Relaxed structures: AgI

The crystal structure of AgI was changed from P4/nmm to zinc blende, I-4m2 or rocksalt. The composition was held, and the atoms and the lattice relaxed within each structure's symmetry.

AgI (Fm-3m), relaxed in PBE+D3(BJ) (VASP):
{"group": "Fm-3m", "cell": {"a": 6.029}, "sites": [["Ag", "4a", 0, 0, 0], ["I", "4b", 0, 0, 0.5]]}
